Relaxed structures: Sn2Ge5Si

In Sn2Ge5Si, every Ge atom was replaced by C or Pb. Each began in the structure of Sn2Ge5Si, and the atoms and the lattice relaxed within its symmetry.

Sn2Ge5Si (P3m1), relaxed in r2SCAN-L (VASP):
{"group": "P3m1", "cell": {"a": 4.166, "c": 13.655}, "sites": [["Ge", "1a", 0, 0, 0.0934], ["Ge", "1a", 0, 0, 0.5974], ["Ge", "1b", "1/3", "2/3", 0.1509], ["Ge", "1b", "1/3", "2/3", 0.3324], ["Ge", "1c", "2/3", "1/3", 0.6541], ["Si", "1a", 0, 0, 0.9174], ["Sn", "1a", 0, 0, 0.4037], ["Sn", "1c", "2/3", "1/3", 0.8506]]}

Sn2Ge5Si (P3m1), relaxed in HSE06 (our DFT code):
{"group": "P3m1", "cell": {"a": 4.153, "c": 13.634}, "sites": [["Ge", "1a", 0, 0, 0.0933], ["Ge", "1a", 0, 0, 0.5976], ["Ge", "1b", "1/3", "2/3", 0.1507], ["Ge", "1b", "1/3", "2/3", 0.3322], ["Ge", "1c", "2/3", "1/3", 0.655], ["Si", "1a", 0, 0, 0.9171], ["Sn", "1a", 0, 0, 0.4035], ["Sn", "1c", "2/3", "1/3", 0.8506]]}

Sn2Ge5Si (P3m1), relaxed in HSEsol (our DFT code):
{"group": "P3m1", "cell": {"a": 4.116, "c": 13.513}, "sites": [["Ge", "1a", 0, 0, 0.0936], ["Ge", "1a", 0, 0, 0.5976], ["Ge", "1b", "1/3", "2/3", 0.1508], ["Ge", "1b", "1/3", "2/3", 0.3323], ["Ge", "1c", "2/3", "1/3", 0.6547], ["Si", "1a", 0, 0, 0.9172], ["Sn", "1a", 0, 0, 0.4037], ["Sn", "1c", "2/3", "1/3", 0.8502]]}

Sn2Pb5Si (P3m1), unstable to distortion according to a learned potential, relaxed in r2SCAN (our DFT code):
{"group": "P3m1", "cell": {"a": 4.676, "c": 15.67}, "sites": [["Pb", "1a", 0, 0, 0.0739], ["Pb", "1a", 0, 0, 0.5938], ["Pb", "1b", "1/3", "2/3", 0.1496], ["Pb", "1b", "1/3", "2/3", 0.342], ["Pb", "1c", "2/3", "1/3", 0.6697], ["Si", "1a", 0, 0, 0.903], ["Sn", "1a", 0, 0, 0.409], ["Sn", "1c", "2/3", "1/3", 0.8589]]}

Sn2Pb5Si (P3m1), unstable to distortion according to a learned potential, relaxed in PBEsol (our DFT code):
{"group": "P3m1", "cell": {"a": 4.641, "c": 15.648}, "sites": [["Pb", "1a", 0, 0, 0.0721], ["Pb", "1a", 0, 0, 0.5934], ["Pb", "1b", "1/3", "2/3", 0.15], ["Pb", "1b", "1/3", "2/3", 0.3419], ["Pb", "1c", "2/3", "1/3", 0.6714], ["Si", "1a", 0, 0, 0.9018], ["Sn", "1a", 0, 0, 0.4093], ["Sn", "1c", "2/3", "1/3", 0.8601]]}

Sn2Pb5Si (P3m1), unstable to distortion according to a learned potential, relaxed in HSE06 (our DFT code):
{"group": "P3m1", "cell": {"a": 4.673, "c": 15.58}, "sites": [["Pb", "1a", 0, 0, 0.075], ["Pb", "1a", 0, 0, 0.5941], ["Pb", "1b", "1/3", "2/3", 0.1495], ["Pb", "1b", "1/3", "2/3", 0.3421], ["Pb", "1c", "2/3", "1/3", 0.6689], ["Si", "1a", 0, 0, 0.9034], ["Sn", "1a", 0, 0, 0.4086], ["Sn", "1c", "2/3", "1/3", 0.8584]]}

Sn2Pb5Si (P3m1), unstable to distortion according to a learned potential, relaxed in HSEsol (our DFT code):
{"group": "P3m1", "cell": {"a": 4.613, "c": 15.421}, "sites": [["Pb", "1a", 0, 0, 0.0754], ["Pb", "1a", 0, 0, 0.5939], ["Pb", "1b", "1/3", "2/3", 0.1499], ["Pb", "1b", "1/3", "2/3", 0.3418], ["Pb", "1c", "2/3", "1/3", 0.6688], ["Si", "1a", 0, 0, 0.9037], ["Sn", "1a", 0, 0, 0.4087], ["Sn", "1c", "2/3", "1/3", 0.8579]]}
